Relaxed structures: AgBiSe2

Biaxial strain was applied to AgBiSe2 in the (10-10) plane. Positive strain is tensile. The atoms and the rest of the lattice relaxed, so that the only stress is the imposed one.

AgBiSe2 (R-3m), -0.8% biaxial strain in the (10-10) plane, relaxed in PBE (GPAW):
{"group": "C2/m", "cell": {"a": 7.326, "b": 4.162, "c": 6.993, "beta": 110.26}, "sites": [["Ag", "2a", 0, 0, 0], ["Bi", "2d", 0, 0.5, 0.5], ["Se", "4i", 0.2442, 0.5, 0.2358]]}

AgBiSe2 (R-3m), +0.8% biaxial strain in the (10-10) plane, relaxed in PBE (GPAW):
{"group": "C2/m", "cell": {"a": 7.211, "b": 4.23, "c": 7.091, "beta": 109.93}, "sites": [["Ag", "2a", 0, 0, 0], ["Bi", "2d", 0, 0.5, 0.5], ["Se", "4i", 0.2473, 0.5, 0.2377]]}

AgBiSe2 (R-3m), +1.6% biaxial strain in the (10-10) plane, relaxed in PBE (GPAW):
{"group": "C2/m", "cell": {"a": 7.156, "b": 4.263, "c": 7.137, "beta": 109.71}, "sites": [["Ag", "2a", 0, 0, 0], ["Bi", "2d", 0, 0.5, 0.5], ["Se", "4i", 0.2492, 0.5, 0.2388]]}

AgBiSe2 (R-3m), +1.6% biaxial strain in the (10-10) plane, other dimensions held, relaxed in PBE (GPAW):
{"group": "C2/m", "cell": {"a": 7.268, "b": 4.263, "c": 7.142, "beta": 109.83}, "sites": [["Ag", "2a", 0, 0, 0], ["Bi", "2d", 0, 0.5, 0.5], ["Se", "4i", 0.2484, 0.5, 0.2397]]}
